Computed properties of WMnP2Br2 (P-6m2)

This crystal was modelled from WMoP2I2 (P-6m2; itself made from WSe2 by substitution) by replacing I by Br, then replacing Mo by Mn.

Method
rev-vdW-DF2: plane-wave DFT (VASP), gave the structure

Computing times, on virtual CPUs of a shared server
Method | k-points | One run
rev-vdW-DF2 (VASP) | 15×15×3 | 3.3 min on 4 CPUs
One run is the wall time to compute the 6-atom cell from scratch, at fixed geometry with those k-points, plus any analysis of its bands, orbitals and charges, which differs between methods.

A machine-learned potential finds that this structure, once disturbed, distorts and gains at least 54 meV per atom. The density of states is a broadened average over interpolated bands, and can be 20% or more from the value at the Fermi level itself. The formation energy's elemental references include the Br2 molecule, antiferromagnetic fcc Mn and orthorhombic P. The spins were started parallel, and another order may lie lower.

Structure
The crystal is hexagonal (P-6m2). Its primitive cell in extended XYZ format, in Å:
6
Lattice="3.6725 0 0 -1.8362 3.1804 0 0 0 12.0419" pbc="T T T"
P 0 2.12 7.19
P 0 2.12 4.852
Mn 0 2.12 0
Br 1.836 1.06 1.683
Br 1.836 1.06 10.359
W 1.836 1.06 6.021

Properties
Method | Formation energy (eV/atom) | Spin moment per atom (μB) | Volume per atom (Å³) | Density of states at E_F (states/eV per atom)
rev-vdW-DF2 | −0.324 | 0.81 | 23.44 | 0.42

It has no band gap in rev-vdW-DF2, and the states at the Fermi level are mainly W d and Mn d.